Relaxed structures: Nd2NiO4

Biaxial strain was applied to Nd2NiO4 in the (110) plane. Positive strain is tensile. The atoms and the rest of the lattice relaxed, so that the only stress is the imposed one.

Nd2NiO4 (I4/mmm), -2% biaxial strain in the (110) plane, spin-polarized, relaxed in PBEsol (VASP):
{"group": "Fmmm", "cell": {"a": 5.305, "b": 5.481, "c": 11.625}, "sites": [["Nd", "8i", 0, 0, 0.3553], ["Ni", "4a", 0, 0, 0], ["O", "8e", 0.25, 0.25, 0], ["O", "8f", 0.25, 0.25, 0.25]]}

Nd2NiO4 (I4/mmm), -1% biaxial strain in the (110) plane, spin-polarized, relaxed in PBEsol (VASP):
{"group": "Fmmm", "cell": {"a": 5.359, "b": 5.448, "c": 11.744}, "sites": [["Nd", "8i", 0, 0, 0.355], ["Ni", "4a", 0, 0, 0], ["O", "8e", 0.25, 0.25, 0], ["O", "8f", 0.25, 0.25, 0.25]]}

Nd2NiO4 (I4/mmm), +1% biaxial strain in the (110) plane, spin-polarized, relaxed in PBEsol (VASP):
{"group": "Fmmm", "cell": {"a": 5.384, "b": 5.468, "c": 11.981}, "sites": [["Nd", "8i", 0, 0, 0.3543], ["Ni", "4a", 0, 0, 0], ["O", "8e", 0.25, 0.25, 0], ["O", "8f", 0.25, 0.25, 0.25]]}

Nd2NiO4 (I4/mmm), +2% biaxial strain in the (110) plane, spin-polarized, relaxed in PBEsol (VASP):
{"group": "Fmmm", "cell": {"a": 5.356, "b": 5.522, "c": 12.1}, "sites": [["Nd", "8i", 0, 0, 0.354], ["Ni", "4a", 0, 0, 0], ["O", "8e", 0.25, 0.25, 0], ["O", "8f", 0.25, 0.25, 0.25]]}

Nd2NiO4 (I4/mmm), +2% biaxial strain in the (110) plane, other dimensions held, spin-polarized, relaxed in PBEsol (VASP):
{"group": "Fmmm", "cell": {"a": 5.414, "b": 5.522, "c": 12.1}, "sites": [["Nd", "8i", 0, 0, 0.3537], ["Ni", "4a", 0, 0, 0], ["O", "8e", 0.25, 0.25, 0], ["O", "8f", 0.25, 0.25, 0.25]]}
